Relaxed structures: Au2CuSn3

The amount of Pt in Au2CuSn3 was varied, by putting it in place of one Au atom in cells of 24 and 12 atoms. In each cell the atoms and the lattice relaxed.

Au2CuSn3 (Cmcm), relaxed in PBEsol:
{"group": "Cmcm", "cell": {"a": 4.206, "b": 22.361, "c": 5.415}, "sites": [["Au", "8f", 0, 0.1632, 0.5002], ["Cu", "4b", 0, 0.5, 0], ["Sn", "4c", 0, 0.0484, 0.75], ["Sn", "4c", 0, 0.2761, 0.25], ["Sn", "4c", 0, 0.3975, 0.75]]}

Au2CuSn3 (Cmcm), relaxed in HSE06:
{"group": "Cmcm", "cell": {"a": 4.243, "b": 22.51, "c": 5.465}, "sites": [["Au", "8f", 0, 0.1637, 0.5002], ["Cu", "4b", 0, 0.5, 0], ["Sn", "4c", 0, 0.0492, 0.75], ["Sn", "4c", 0, 0.2762, 0.25], ["Sn", "4c", 0, 0.3968, 0.75]]}

Pt substituting for Au in Au2CuSn3 (Cmcm), 12.5% Pt, relaxed in r2SCAN:
24
Lattice="-4.2304 0.0145 -5.4596 4.2314 -0.0227 -5.4603 -2.0656 -11.0973 -0.0084" pbc="T T T"
Sn -0.009 -1.068 -9.532
Cu 0.058 -11.071 -8.196
Au -2.077 -7.453 -8.17
Au 0.012 -3.708 -8.192
Sn -2.087 -2.273 -6.861
Sn 2.143 -2.298 -6.866
Sn -2.065 -10.033 -6.818
Sn -4.255 -6.175 -6.78
Sn 0.099 -6.187 -6.772
Au -2.083 -7.471 -5.464
Pt 2.148 -7.475 -5.464
Au -4.208 -3.565 -5.462
Au 0.021 -3.582 -5.461
Cu -2.115 -0.007 -5.457
Cu 2.104 -0.026 -5.454
Sn -4.272 -8.777 -4.163
Sn 0.098 -8.791 -4.159
Sn 2.136 -5.026 -4.175
Sn -2.098 -4.959 -4.116
Sn -0.01 -1.073 -4.07
Au -2.086 -7.522 -2.754
Cu 0.032 -11.062 -2.735
Au 0.038 -3.712 -2.731
Sn -2.069 -9.97 -1.286

Pt substituting for Au in Au2CuSn3 (Cmcm), 12.5% Pt, relaxed in PBEsol:
24
Lattice="-4.2025 0.0127 -5.419 4.2034 -0.0208 -5.4196 -2.0565 -11.0509 -0.0084" pbc="T T T"
Sn -0.007 -1.067 -9.46
Au -2.069 -7.42 -8.111
Au 0.007 -3.685 -8.132
Sn -2.057 -9.99 -6.771
Sn -2.075 -2.258 -6.81
Sn 2.126 -2.284 -6.816
Sn 0.089 -6.155 -6.725
Sn -4.228 -6.144 -6.732
Au -2.074 -7.446 -5.423
Pt 2.129 -7.448 -5.424
Au -4.179 -3.554 -5.422
Au 0.019 -3.57 -5.421
Cu -2.101 -0.008 -5.414
Cu 2.092 -0.027 -5.414
Sn 0.091 -8.76 -4.124
Sn -4.244 -8.746 -4.126
Sn 2.121 -5.004 -4.14
Sn -2.084 -4.945 -4.081
Sn -0.007 -1.07 -4.04
Cu -4.148 -11.002 -2.716
Cu 0.027 -11.014 -2.715
Au -2.077 -7.492 -2.732
Au 0.039 -3.685 -2.712
Sn -2.06 -9.932 -1.286

Pt substituting for Au in Au2CuSn3 (Cmcm), 12.5% Pt, relaxed in HSE06:
24
Lattice="-4.2644 0.0202 -5.4648 4.2656 -0.0319 -5.4658 -2.0624 -11.0444 -0.012" pbc="T T T"
Sn -0.014 -1.067 -9.53
Cu 0.083 -11.016 -8.205
Au -2.086 -7.406 -8.18
Au 0.021 -3.707 -8.205
Sn -2.083 -2.284 -6.871
Sn 2.176 -2.326 -6.88
Sn -2.06 -9.982 -6.83
Sn -4.287 -6.158 -6.788
Sn 0.115 -6.179 -6.779
Au -2.095 -7.425 -5.473
Pt 2.172 -7.44 -5.475
Au 0.034 -3.577 -5.471
Au -4.22 -3.542 -5.471
Cu -2.13 -0.007 -5.458
Cu 2.113 -0.04 -5.454
Sn -4.309 -8.7 -4.177
Sn 0.112 -8.722 -4.175
Sn 2.17 -4.996 -4.199
Sn -2.102 -4.923 -4.119
Sn -0.016 -1.081 -4.067
Au -2.098 -7.492 -2.765
Cu 0.04 -11.003 -2.737
Au 0.062 -3.709 -2.737
Sn -2.069 -9.917 -1.266

Pt substituting for Au in Au2CuSn3 (Cmcm), 25% Pt, relaxed in r2SCAN:
12
Lattice="4.1855 -0.0035 0.0016 0.002 0.0063 5.4582 2.1026 -11.0874 -0.0125" pbc="T T T"
Au 4.184 -3.526 0.002
Cu 2.098 -0.029 0.011
Sn 4.192 -8.753 1.24
Sn 2.088 -5.013 1.268
Sn 4.189 -1.075 1.411
Cu 4.201 -11.001 2.726
Au 2.101 -7.495 2.72
Au 4.181 -3.785 2.732
Sn 2.094 -2.263 4.026
Sn 2.111 -9.943 4.181
Sn 4.198 -6.2 4.186
Pt 2.104 -7.429 5.449

Pt substituting for Au in Au2CuSn3 (Cmcm), 25% Pt, relaxed in PBEsol:
12
Lattice="4.1657 -0.007 0.0012 0.0014 0.0061 5.4159 2.102 -11.0357 -0.0123" pbc="T T T"
Au 4.168 -3.519 0.001
Cu 2.087 -0.033 0.013
Sn 4.177 -8.718 1.238
Sn 2.081 -4.99 1.265
Sn 4.167 -1.072 1.405
Cu 4.19 -10.951 2.705
Au 2.097 -7.46 2.699
Au 4.165 -3.753 2.709
Sn 2.089 -2.252 3.994
Sn 2.11 -9.904 4.139
Sn 4.184 -6.168 4.146
Pt 2.1 -7.402 5.406

Pt substituting for Au in Au2CuSn3 (Cmcm), 25% Pt, relaxed in HSE06:
12
Lattice="4.2019 -0.0029 0.0015 0.0019 0.0106 5.4681 2.1095 -11.0668 -0.0214" pbc="T T T"
Cu 2.107 -0.038 0.019
Sn 4.206 -8.708 1.222
Sn 2.095 -5 1.255
Sn 4.208 -1.087 1.428
Cu 4.218 -10.961 2.727
Au 2.107 -7.478 2.716
Au 4.196 -3.791 2.729
Sn 2.101 -2.275 4.025
Sn 2.119 -9.905 4.2
Sn 4.212 -6.194 4.191
Pt 2.11 -7.4 5.45
Au 4.201 -3.512 5.461
